Computed properties of PuPt3C (Pm-3m)

PuPt3C was derived from PuRh3C (P4/mmm) by replacing Rh by Pt.

How was it computed?
The DFT code relaxed the cell in PBEsol, with the DFT code's soft PAW datasets, plane waves to 420 eV, Gaussian smearing of 0.1 eV. A copy was also relaxed with the hybrid HSE06.

Computing times, on virtual CPUs of a shared Intel Xeon server
Method | k-points | One run
PBEsol | 9×9×9 | 49 s on 1 CPU
r2SCAN | 9×9×9 | 82 s on 1 CPU
HSE06 | 7×7×7 | 2.3 min on 8 CPUs
One run is the wall time to compute the 5-atom cell from scratch, at fixed geometry with those k-points, plus any analysis of its bands, orbitals and charges, which differs between methods.

A machine-learned potential finds that this structure, once disturbed, distorts and gains at least 191 meV per atom. The formation energy's elemental references include diamond-cubic C. In compounds of U, Np and Pu the orbital moment opposes the spin and is usually the larger, so a spin moment doesn't compare with a measured moment. Several 5f metals to which DFT gives moments, such as δ-Pu and UAl2, really have no magnetic order. Spin-orbit coupling is strong in a 5f shell, and a method leaves it out unless its name or settings say otherwise. Spin-orbit coupling splits 5f bands by about 1 eV, so the gaps, masses and densities of states of a method without it are rough. Energies that count from Pu use its fcc form with parallel spins, and not the stable α phase. PBEsol: Without a Hubbard U, the 5f levels lie too near the Fermi level, and PBEsol's volumes for magnetic 5f compounds are typically 4 to 5% below the measured ones. HSE06: A partly filled 5f shell can settle in one of several states, which need not be the lowest, nor the same in every cell. HSE06 tends to make a metal's bands too wide and its moments too large, so a GGA is often nearer to measurement. The density of states is a broadened average over interpolated bands, and can be 20% or more from the value at the Fermi level itself. Bulk PuPt3C was computed with parallel spins. At its relaxed geometry under PBEsol, the lower of two antiparallel starts ends within 15 meV per magnetic atom, so the true order is left open.

What does the calculation predict?
Method | Formation energy (eV/atom) | Spin moment per atom (μB) | Volume per atom (Å³) | Density of states at E_F (states/eV per atom)
PBEsol | −0.055 | 0.96 | 15.76 | 2.75
HSE06 | n/a | 0.85 | 16.11 | 0.97

It has no band gap in PBEsol, and the states at the Fermi level are mainly Pu f. It has none in HSE06 either.

What is known of its stability?
At 0 K, PBEsol finds it unstable against strain.

Where are the atoms?
The crystal is cubic (Pm-3m). Its primitive cell in POSCAR format:
PuPt3C
1.0
4.2874 0 0
0 4.2874 0
0 0 4.2874
C Pt Pu
1 3 1
Direct
0.5 0.5 0.5
0.5 0 0.5
0 0.5 0.5
0.5 0.5 0
0 0 0